PdCo2Ni (Pmm2)

PdCo2Ni was built from RhCo2Ni (Pmm2; itself made from Co by substitution) by replacing Rh by Pd.

Method
PBE: plane-wave DFT (GPAW), gave the structure
PET-OMat-S: machine-learned potential, relaxed for itself

Computing times, on virtual CPUs of a shared server
Method | k-points | One run
PBE (GPAW) | 15×10×9 | 4.1 min on 8 CPUs
r2SCAN (VASP) | 15×10×9 | not given
PET-OMat-S | n/a | under 1 s on 1 CPU
One run is the wall time to compute the 4-atom cell from scratch, at fixed geometry with those k-points, plus any analysis of its bands, orbitals and charges, which differs between methods.

The density of states is a broadened average over interpolated bands, and can be 20% or more from the value at the Fermi level itself. The Fermi velocity is from interpolated bands, which at times puts it 10 to 20% too low. The spins were started parallel, and another order may lie lower.

Structure
The crystal is orthorhombic (Pmm2). Its primitive cell in extended XYZ format, in Å:
4
Lattice="0 0 2.6161 4.1793 0 0 0 4.4599 0" pbc="T T T"
Co 0 3.653 1.308
Co 0 1.55 0
Ni 2.09 2.975 0
Pd 2.09 0.742 1.308

Properties
Property | Method and value
Formation energy (eV/atom) | PBE gives 0.064, PET-OMat-S gives 0.066
Spin moment per atom (μB) | PBE gives 1.16
Volume per atom (Å³) | PBE gives 12.19, PET-OMat-S gives 12.10
Bulk modulus (GPa) | PET-OMat-S gives 175
Density of states at E_F (states/eV per atom) | PBE gives 1.04
Mean Fermi velocity (10⁵ m/s) | PBE gives 2.7

It has no band gap in PBE, and the states at the Fermi level are mainly Co d and Ni d.

Stability
At 0 K, PET-OMat-S finds no imaginary vibration in a supercell of 64 atoms. In PBE it is unstable against its elements.